Computed properties of Cs2HgTe2 (Pbam)

This crystal was modelled from Cs2HgSe2 (Pbam) by replacing Se by Te.

PBEsol: plane-wave DFT (VASP), gave the structure
HSE06@PBE: hybrid DFT (GPAW), at the PBEsol geometry
PET-MAD-S 1.6+D3(BJ): machine-learned potential, relaxed for itself
r2SCAN: meta-GGA DFT (GPAW), at the PBEsol geometry

Computing times, on virtual CPUs of a shared server
Method | k-points | One run
PBEsol (VASP) | 3×3×5 | not given
r2SCAN (GPAW) | 3×3×5 | 4.9 min on 6 CPUs
HSE06@PBE (GPAW) | 2×2×3 | 2.4 min on 4 CPUs
PET-MAD-S 1.6+D3(BJ) | n/a | under 1 s on 1 CPU
One run is the wall time to compute the 10-atom cell from scratch, at fixed geometry with those k-points, plus any analysis of its bands, orbitals and charges, which differs between methods.

Spin-orbit coupling is left out of the properties listed below, though the crystal holds Hg and Te.

The crystal is orthorhombic (Pbam). Its primitive cell in extended XYZ format, in Å:
10
Lattice="8.7128 0 0 0 10.6285 0 0 0 5.0643" pbc="T T T"
Te 1.917 6.264 0
Te 6.796 4.364 0
Te 6.274 9.678 0
Te 2.439 0.95 0
Cs 3.411 8.795 2.532
Cs 5.301 1.833 2.532
Cs 7.768 7.148 2.532
Cs 0.945 3.481 2.532
Hg 4.356 5.314 0
Hg 0 0 0

At 0 K, PBEsol finds a vibration that is very soft or unstable.

Property | Method and value
Band gap (eV) | PBEsol gives 1.76, HSE06@PBE gives 2.56, r2SCAN gives 2.17
Formation energy (eV/atom) | PBEsol gives −0.754, PET-MAD-S 1.6+D3(BJ) gives −0.943
Volume per atom (Å³) | PBEsol gives 46.90, PET-MAD-S 1.6+D3(BJ) gives 47.49
Bulk modulus (GPa) | PBEsol gives 11, PET-MAD-S 1.6+D3(BJ) gives 12
Harmonic-mean electron mass (m_e) | PBEsol gives 0.353, r2SCAN gives 0.427
Long-wavelength refractive index | PBEsol gives 2.19
Shear modulus (GPa) | PBEsol gives 5, PET-MAD-S 1.6+D3(BJ) gives 5

In PBEsol the gap is direct; the valence edge is mainly Te p.